Relaxed structures: Sn3Si4Ge7

Biaxial strain was applied to Sn3Si4Ge7 in the (0001) plane. Positive strain is tensile. Indices refer to the conventional cell of the ordered crystal (R3m). On the cubic axes of the simpler crystal in which Si and Sn aren't told apart, (0001) is of the type {111}. The atoms and the rest of the lattice relaxed, so that the only stress is the imposed one.

Sn3Si4Ge7 (R3m), relaxed in r2SCAN (VASP):
{"group": "R3m", "cell": {"a": 4.098, "c": 70.521}, "sites": [["Ge", "3a", 0, 0, 0.0345], ["Ge", "3a", 0, 0, 0.1754], ["Ge", "3a", 0, 0, 0.3234], ["Ge", "3a", 0, 0, 0.4643], ["Ge", "3a", 0, 0, 0.6049], ["Ge", "3a", 0, 0, 0.753], ["Ge", "3a", 0, 0, 0.8938], ["Si", "3a", 0, 0, 0.0006], ["Si", "3a", 0, 0, 0.1415], ["Si", "3a", 0, 0, 0.4301], ["Si", "3a", 0, 0, 0.5711], ["Sn", "3a", 0, 0, 0.2858], ["Sn", "3a", 0, 0, 0.7154], ["Sn", "3a", 0, 0, 0.8562]]}

Sn3Si4Ge7 (R3m), +0.5% biaxial strain in the (0001) plane, relaxed in PBE (VASP):
{"group": "R3m", "cell": {"a": 4.165, "c": 71.061}, "sites": [["Ge", "3a", 0, 0, 0.1059], ["Ge", "3a", 0, 0, 0.2469], ["Ge", "3a", 0, 0, 0.3951], ["Ge", "3a", 0, 0, 0.5357], ["Ge", "3a", 0, 0, 0.6764], ["Ge", "3a", 0, 0, 0.8247], ["Ge", "3a", 0, 0, 0.9656], ["Si", "3a", 0, 0, 0.4291], ["Si", "3a", 0, 0, 0.5699], ["Si", "3a", 0, 0, 0.8586], ["Si", "3a", 0, 0, 0.9996], ["Sn", "3a", 0, 0, 0.1437], ["Sn", "3a", 0, 0, 0.2847], ["Sn", "3a", 0, 0, 0.7142]]}

Sn3Si4Ge7 (R3m), +0.5% biaxial strain in the (0001) plane, relaxed in r2SCAN (VASP):
{"group": "R3m", "cell": {"a": 4.119, "c": 70.379}, "sites": [["Ge", "3a", 0, 0, 0.0346], ["Ge", "3a", 0, 0, 0.1754], ["Ge", "3a", 0, 0, 0.3235], ["Ge", "3a", 0, 0, 0.4643], ["Ge", "3a", 0, 0, 0.605], ["Ge", "3a", 0, 0, 0.753], ["Ge", "3a", 0, 0, 0.8939], ["Si", "3a", 0, 0, 0.0006], ["Si", "3a", 0, 0, 0.1414], ["Si", "3a", 0, 0, 0.43], ["Si", "3a", 0, 0, 0.571], ["Sn", "3a", 0, 0, 0.2858], ["Sn", "3a", 0, 0, 0.7153], ["Sn", "3a", 0, 0, 0.8562]]}

Sn3Si4Ge7 (R3m), +1% biaxial strain in the (0001) plane, relaxed in PBE (VASP):
{"group": "R3m", "cell": {"a": 4.186, "c": 70.925}, "sites": [["Ge", "3a", 0, 0, 0.1059], ["Ge", "3a", 0, 0, 0.2469], ["Ge", "3a", 0, 0, 0.3951], ["Ge", "3a", 0, 0, 0.5356], ["Ge", "3a", 0, 0, 0.6764], ["Ge", "3a", 0, 0, 0.8246], ["Ge", "3a", 0, 0, 0.9655], ["Si", "3a", 0, 0, 0.4291], ["Si", "3a", 0, 0, 0.57], ["Si", "3a", 0, 0, 0.8586], ["Si", "3a", 0, 0, 0.9996], ["Sn", "3a", 0, 0, 0.1438], ["Sn", "3a", 0, 0, 0.2847], ["Sn", "3a", 0, 0, 0.7143]]}

Sn3Si4Ge7 (R3m), +1% biaxial strain in the (0001) plane, relaxed in r2SCAN (VASP):
{"group": "R3m", "cell": {"a": 4.139, "c": 70.242}, "sites": [["Ge", "3a", 0, 0, 0.1061], ["Ge", "3a", 0, 0, 0.2469], ["Ge", "3a", 0, 0, 0.3949], ["Ge", "3a", 0, 0, 0.5356], ["Ge", "3a", 0, 0, 0.6765], ["Ge", "3a", 0, 0, 0.8245], ["Ge", "3a", 0, 0, 0.9654], ["Si", "3a", 0, 0, 0.429], ["Si", "3a", 0, 0, 0.57], ["Si", "3a", 0, 0, 0.8586], ["Si", "3a", 0, 0, 0.9994], ["Sn", "3a", 0, 0, 0.1439], ["Sn", "3a", 0, 0, 0.2847], ["Sn", "3a", 0, 0, 0.7143]]}

Sn3Si4Ge7 (R3m), +1.5% biaxial strain in the (0001) plane, relaxed in PBE (VASP):
{"group": "R3m", "cell": {"a": 4.207, "c": 70.79}, "sites": [["Ge", "3a", 0, 0, 0.1059], ["Ge", "3a", 0, 0, 0.2468], ["Ge", "3a", 0, 0, 0.395], ["Ge", "3a", 0, 0, 0.5356], ["Ge", "3a", 0, 0, 0.6763], ["Ge", "3a", 0, 0, 0.8245], ["Ge", "3a", 0, 0, 0.9655], ["Si", "3a", 0, 0, 0.4291], ["Si", "3a", 0, 0, 0.57], ["Si", "3a", 0, 0, 0.8587], ["Si", "3a", 0, 0, 0.9996], ["Sn", "3a", 0, 0, 0.1438], ["Sn", "3a", 0, 0, 0.2848], ["Sn", "3a", 0, 0, 0.7143]]}

Sn3Si4Ge7 (R3m), +1.5% biaxial strain in the (0001) plane, relaxed in r2SCAN (VASP):
{"group": "R3m", "cell": {"a": 4.16, "c": 70.109}, "sites": [["Ge", "3a", 0, 0, 0.0347], ["Ge", "3a", 0, 0, 0.1755], ["Ge", "3a", 0, 0, 0.3235], ["Ge", "3a", 0, 0, 0.4644], ["Ge", "3a", 0, 0, 0.6051], ["Ge", "3a", 0, 0, 0.7531], ["Ge", "3a", 0, 0, 0.8939], ["Si", "3a", 0, 0, 0.0006], ["Si", "3a", 0, 0, 0.1414], ["Si", "3a", 0, 0, 0.43], ["Si", "3a", 0, 0, 0.571], ["Sn", "3a", 0, 0, 0.2857], ["Sn", "3a", 0, 0, 0.7152], ["Sn", "3a", 0, 0, 0.856]]}

Sn3Si4Ge7 (R3m), +1.5% biaxial strain in the (0001) plane, other dimensions held, relaxed in PBE (VASP):
{"group": "R3m", "cell": {"a": 4.207, "c": 71.196}, "sites": [["Ge", "3a", 0, 0, 0.1059], ["Ge", "3a", 0, 0, 0.2469], ["Ge", "3a", 0, 0, 0.395], ["Ge", "3a", 0, 0, 0.5356], ["Ge", "3a", 0, 0, 0.6764], ["Ge", "3a", 0, 0, 0.8246], ["Ge", "3a", 0, 0, 0.9655], ["Si", "3a", 0, 0, 0.4291], ["Si", "3a", 0, 0, 0.57], ["Si", "3a", 0, 0, 0.8586], ["Si", "3a", 0, 0, 0.9996], ["Sn", "3a", 0, 0, 0.1438], ["Sn", "3a", 0, 0, 0.2848], ["Sn", "3a", 0, 0, 0.7143]]}

Sn3Si4Ge7 (R3m), +1.5% biaxial strain in the (0001) plane, other dimensions held, relaxed in r2SCAN (VASP):
{"group": "R3m", "cell": {"a": 4.16, "c": 70.523}, "sites": [["Ge", "3a", 0, 0, 0.0347], ["Ge", "3a", 0, 0, 0.1755], ["Ge", "3a", 0, 0, 0.3235], ["Ge", "3a", 0, 0, 0.4644], ["Ge", "3a", 0, 0, 0.6051], ["Ge", "3a", 0, 0, 0.753], ["Ge", "3a", 0, 0, 0.8939], ["Si", "3a", 0, 0, 0.0006], ["Si", "3a", 0, 0, 0.1414], ["Si", "3a", 0, 0, 0.43], ["Si", "3a", 0, 0, 0.571], ["Sn", "3a", 0, 0, 0.2857], ["Sn", "3a", 0, 0, 0.7152], ["Sn", "3a", 0, 0, 0.8561]]}
